Ti4BiN2S (P-6m2)

The starting structure is a calculated one from the Open Quantum Materials Database.

Our DFT code relaxed the cell in r2SCAN, with our DFT code's soft PAW datasets, plane waves to 500 eV, Gaussian smearing of 0.1 eV. That geometry also served for the hybrid HSE06 (our DFT code). A copy was also relaxed with PBEsol (our DFT code).

Computing times, on virtual CPUs of a shared AMD EPYC server
Method | k-points | One run
r2SCAN (our DFT code) | 13×13×3 | 40 s on 1 CPU
r2SCAN (VASP) | 13×13×3 | not given
PBEsol (our DFT code) | 13×13×3 | 22 s on 1 CPU
r2SCAN+SOC (our DFT code) | 13×13×3 | 1.7 min on 1 CPU
HSE06 (our DFT code) | 12×12×3 | 66 s on 6 CPUs
HSE12 (our DFT code) | 12×12×3 | 62 s on 6 CPUs
One run is the wall time to compute the 8-atom cell from scratch, at fixed geometry with those k-points, plus any analysis of its bands, orbitals and charges, which differs between methods.

The formation energy's elemental references include the S8 molecule. HSE06 tends to make a metal's bands too wide and its moments too large, so a GGA is often nearer to measurement. The density of states is a broadened average over interpolated bands, and can be 20% or more from the value at the Fermi level itself.

Formation energy (eV/atom): r2SCAN gives −1.375, PBEsol gives −1.395
Volume per atom (Å³): r2SCAN gives 13.74, PBEsol gives 13.38
Bulk modulus (GPa): PBEsol gives 158
Density of states at E_F (states/eV per atom): r2SCAN gives 0.49, HSE06 gives 0.37, PBEsol gives 0.53
Shear modulus (GPa): PBEsol gives 80
Debye temperature from elasticity (K): PBEsol gives 469

It has no band gap in r2SCAN, and the states at the Fermi level are mainly Ti d. It has none in HSE06 or HSE12 either.

At 0 K, PBEsol finds no imaginary vibration at the zone centre.

The crystal is hexagonal (P-6m2). Its primitive cell in JSON:
{"lattice_angstrom": [[3.2492, 0.0, 0.0], [-1.6246, 2.8139, 0.0], [0.0, 0.0, 12.0242]], "species": ["N", "N", "S", "Ti", "Ti", "Ti", "Ti", "Bi"], "fractional": [[0.6667, 0.3333, 0.2727], [0.6667, 0.3333, 0.7273], [0.3333, 0.6667, 0.5], [0.0, 0.0, 0.3586], [0.0, 0.0, 0.6414], [0.3333, 0.6667, 0.192], [0.3333, 0.6667, 0.808], [0.0, 0.0, 0.0]]}